Relaxed structures: AgBr

In AgBr, a fraction x of the Ag atoms was replaced by Cu. Every composition used one cell of 8 atoms with 4 of these sites, and the atoms and the lattice relaxed.

CuAg3Br4 (Pm-3m), unstable to distortion according to a learned potential, relaxed in PBEsol (VASP):
{"group": "Pm-3m", "cell": {"a": 5.592}, "sites": [["Ag", "3c", 0, 0.5, 0.5], ["Br", "1b", 0.5, 0.5, 0.5], ["Br", "3d", 0, 0, 0.5], ["Cu", "1a", 0, 0, 0]]}

CuAgBr2 (P4/mmm), relaxed in r2SCAN (VASP):
{"group": "P4/mmm", "cell": {"a": 3.959, "c": 5.598}, "sites": [["Ag", "1d", 0.5, 0.5, 0.5], ["Br", "1b", 0, 0, 0.5], ["Br", "1c", 0.5, 0.5, 0], ["Cu", "1a", 0, 0, 0]]}

CuAgBr2 (P4/mmm), relaxed in PBEsol (VASP):
{"group": "P4/mmm", "cell": {"a": 3.889, "c": 5.499}, "sites": [["Ag", "1d", 0.5, 0.5, 0.5], ["Br", "1b", 0, 0, 0.5], ["Br", "1c", 0.5, 0.5, 0], ["Cu", "1a", 0, 0, 0]]}

Cu3AgBr4 (Pm-3m), unstable to distortion according to a learned potential, relaxed in PBEsol (VASP):
{"group": "Pm-3m", "cell": {"a": 5.393}, "sites": [["Ag", "1b", 0.5, 0.5, 0.5], ["Br", "1a", 0, 0, 0], ["Br", "3c", 0, 0.5, 0.5], ["Cu", "3d", 0, 0, 0.5]]}

CuBr (Fm-3m), relaxed in r2SCAN (VASP):
{"group": "Fm-3m", "cell": {"a": 5.35}, "sites": [["Br", "4b", 0, 0, 0.5], ["Cu", "4a", 0, 0, 0]]}

CuBr (Fm-3m), relaxed in PBEsol (VASP):
{"group": "Fm-3m", "cell": {"a": 5.265}, "sites": [["Br", "4b", 0, 0, 0.5], ["Cu", "4a", 0, 0, 0]]}
